Orthorhombic Mn2Fe2PtNi3 from first principles

The starting structure is that of NiFe (P4/mmm), with 1/2 of the Fe replaced by Mn and 1/4 of the Ni replaced by Pt in one ordered arrangement.

How was it computed?
PBEsol: plane-wave DFT (VASP), gave the structure
PET-OMat-S: machine-learned potential, relaxed for itself
PBE: plane-wave DFT (Quantum ESPRESSO), at the PBEsol geometry

Computing times, on virtual CPUs of a shared server
Method | k-points | One run
PBEsol (VASP) | 13×7×7 | not given
PBE (Quantum ESPRESSO) | 13×7×7 | 21 min on 8 CPUs
PET-OMat-S | n/a | under 1 s on 1 CPU
One run is the wall time to compute the 8-atom cell from scratch, at fixed geometry with those k-points, plus any analysis of its bands, orbitals and charges, which differs between methods.

The density of states is a broadened average over interpolated bands, and can be 20% or more from the value at the Fermi level itself. The formation energy's elemental references include antiferromagnetic fcc Mn. The spins were started parallel, and another order may lie lower.

Where are the atoms?
The crystal is orthorhombic (Amm2). Its primitive cell in extended XYZ format, in Å:
8
Lattice="-2.6296 0 0 0 6.9808 -2.5802 0 -6.9808 -2.5802" pbc="T T T"
Mn 0 -1.809 -4.479
Mn 0 1.809 -4.479
Fe 0 -1.828 -1.974
Fe 0 1.828 -1.974
Ni -1.315 -3.506 -3.226
Ni -1.315 3.506 -3.226
Ni -1.315 0 -3.208
Pt -1.315 0 -0.657

What does the calculation predict?
Formation energy (eV/atom): PBEsol gives −0.019, PET-OMat-S gives −0.080
Spin moment per atom (μB): PBEsol gives 1.74, PBE gives 1.77
Volume per atom (Å³): PBEsol gives 11.84, PET-OMat-S gives 12.45
Bulk modulus (GPa): PET-OMat-S gives 138
Density of states at E_F (states/eV per atom): PBEsol gives 1.02, PBE gives 0.92

It has no band gap in PBEsol, and the states at the Fermi level are mainly Mn d, Fe d and Ni d.

What is known of its stability?
At 0 K, PET-OMat-S finds no imaginary vibration in a supercell of 32 atoms.